Relaxed structures: Ag4Zn

Films of Ag4Zn were cut with (001), (100) or (110) faces. Each has the bulk's composition, and bare surfaces. Indices refer to the conventional cell of the ordered crystal (C2/m). On the cubic axes of the simpler crystal in which Zn and Ag aren't told apart, (001) is of the type {210}, (100) is of the type {310} and (110) is of the type {531}. The in-plane lattice was held at the bulk's, and all atoms relaxed.

Ag4Zn (C2/m), relaxed in AM05 (SIESTA):
{"group": "C2/m", "cell": {"a": 8.988, "b": 4.021, "c": 6.35, "beta": 134.86}, "sites": [["Ag", "4i", 0.1024, 0.5, 0.8049], ["Ag", "4i", 0.2021, 0, 0.5997], ["Zn", "2a", 0, 0, 0]]}

The (001) surface of Ag4Zn (C2/m), 9.0 Å film, relaxed in r2SCAN (our DFT code):
10
Lattice="4.0635 0 0 -2.0318 4.526 0 0 0 21.0646" pbc="T T F"
Ag 2.032 3.708 6.633
Ag 0 1.867 7.366
Zn 2.032 0.045 8.218
Ag 2.032 2.651 9.173
Ag 0 0.851 10.095
Ag 0 3.648 10.969
Ag 2.032 1.848 11.891
Zn 2.032 4.454 12.847
Ag 0 2.632 13.699
Ag 2.032 0.791 14.432

The (001) surface of Ag4Zn (C2/m), 9.0 Å film, relaxed in PBEsol (our DFT code):
10
Lattice="4.0189 0 0 -2.0095 4.4789 0 0 0 21.0646" pbc="T T F"
Ag 2.009 3.649 6.659
Ag 0 1.825 7.398
Zn 2.009 0.035 8.253
Ag 2.009 2.632 9.186
Ag 0 0.849 10.102
Ag 0 3.603 10.963
Ag 2.009 1.82 11.879
Zn 2.009 4.417 12.812
Ag 0 2.627 13.666
Ag 2.009 0.803 14.406

The (001) surface of Ag4Zn (C2/m), 9.0 Å film, relaxed in AM05 (SIESTA):
10
Lattice="4.0272 0 0 -2.0136 4.4975 0 0 0 21.0646" pbc="T T F"
Ag 2.014 3.63 6.604
Ag 0 1.797 7.388
Zn 2.014 0.003 8.275
Ag 2.014 2.649 9.172
Ag 0 0.855 10.099
Ag 0 3.615 10.966
Ag 2.014 1.822 11.893
Zn 2.014 4.467 12.789
Ag 0 2.674 13.676
Ag 2.014 0.841 14.461

The (100) surface of Ag4Zn (C2/m), 9.5 Å film, relaxed in r2SCAN (our DFT code):
15
Lattice="4.0635 0 0 0 6.387 0 0 0 21.8873" pbc="T T F"
Ag 2.032 5.775 6.557
Ag 0 1.402 7.113
Zn 2.032 3.19 7.823
Ag 0 5.009 8.285
Ag 2.032 0.659 9.013
Ag 0 2.548 9.684
Ag 2.032 4.54 10.303
Zn 0 0.012 10.944
Ag 2.032 1.872 11.585
Ag 0 3.863 12.204
Ag 2.032 5.753 12.874
Ag 0 1.402 13.602
Zn 2.032 3.222 14.064
Ag 0 5.01 14.774
Ag 2.032 0.636 15.33

The (100) surface of Ag4Zn (C2/m), 9.5 Å film, relaxed in PBEsol (our DFT code):
15
Lattice="4.0189 0 0 0 6.3246 0 0 0 21.8873" pbc="T T F"
Ag 2.009 5.716 6.599
Ag 0 1.373 7.155
Zn 2.009 3.16 7.857
Ag 0 4.973 8.321
Ag 2.009 0.65 9.035
Ag 0 2.526 9.694
Ag 2.009 4.489 10.309
Zn 0 0.012 10.944
Ag 2.009 1.86 11.578
Ag 0 3.823 12.193
Ag 2.009 5.699 12.853
Ag 0 1.376 13.567
Zn 2.009 3.189 14.03
Ag 0 4.976 14.732
Ag 2.009 0.633 15.289

The (100) surface of Ag4Zn (C2/m), 9.5 Å film, relaxed in AM05 (SIESTA):
15
Lattice="4.0272 0 0 0 6.3477 0 0 0 21.8873" pbc="T T F"
Ag 2.014 5.726 6.555
Ag 0 1.411 7.112
Zn 2.014 3.188 7.874
Ag 0 5.017 8.33
Ag 2.014 0.653 9.015
Ag 0 2.537 9.689
Ag 2.014 4.513 10.321
Zn 0 0.012 10.944
Ag 2.014 1.859 11.567
Ag 0 3.835 12.198
Ag 2.014 5.719 12.872
Ag 0 1.355 13.557
Zn 2.014 3.184 14.013
Ag 0 4.961 14.775
Ag 2.014 0.646 15.333

The (110) surface of Ag4Zn (C2/m), 10.2 Å film, relaxed in r2SCAN (our DFT code):
15
Lattice="4.9612 -0.0006 0 -0.8473 4.8863 0 0 0 22.5018" pbc="T T F"
Ag 1.603 1.114 6.609
Ag 3.258 4.712 7.139
Zn 0.813 3.507 7.773
Ag 3.359 2.276 8.441
Ag 0.855 0.991 9.222
Ag 2.463 4.603 9.896
Ag 0 3.314 10.546
Zn 2.507 2.073 11.251
Ag 0.053 0.834 11.956
Ag 1.703 4.431 12.606
Ag 4.159 3.156 13.28
Ag 1.655 1.871 14.061
Zn 4.201 0.64 14.729
Ag 0.909 4.321 15.362
Ag 3.411 3.033 15.892

The (110) surface of Ag4Zn (C2/m), 10.2 Å film, relaxed in PBEsol (our DFT code):
15
Lattice="4.909 0.002 0 -0.8359 4.8364 0 0 0 22.5018" pbc="T T F"
Ag 1.589 1.11 6.651
Ag 3.228 4.673 7.184
Zn 0.807 3.474 7.828
Ag 3.323 2.252 8.472
Ag 0.846 0.979 9.24
Ag 2.443 4.557 9.908
Ag 0.003 3.283 10.556
Zn 2.482 2.054 11.251
Ag 0.051 0.823 11.945
Ag 1.685 4.387 12.593
Ag 4.118 3.129 13.262
Ag 1.64 1.856 14.03
Zn 4.156 0.633 14.674
Ag 0.899 4.271 15.317
Ag 3.375 2.998 15.851

The (110) surface of Ag4Zn (C2/m), 10.2 Å film, relaxed in AM05 (SIESTA):
15
Lattice="4.9276 0.0032 0 -0.8378 4.8514 0 0 0 22.5018" pbc="T T F"
Ag 1.567 1.157 6.61
Ag 3.219 4.682 7.15
Zn 0.798 3.51 7.848
Ag 3.324 2.26 8.474
Ag 0.842 0.981 9.222
Ag 2.447 4.573 9.904
Ag 0.003 3.291 10.56
Zn 2.492 2.061 11.251
Ag 0.053 0.828 11.942
Ag 1.698 4.4 12.598
Ag 4.142 3.141 13.28
Ag 1.659 1.862 14.028
Zn 4.185 0.612 14.654
Ag 0.926 4.291 15.352
Ag 3.416 2.965 15.891
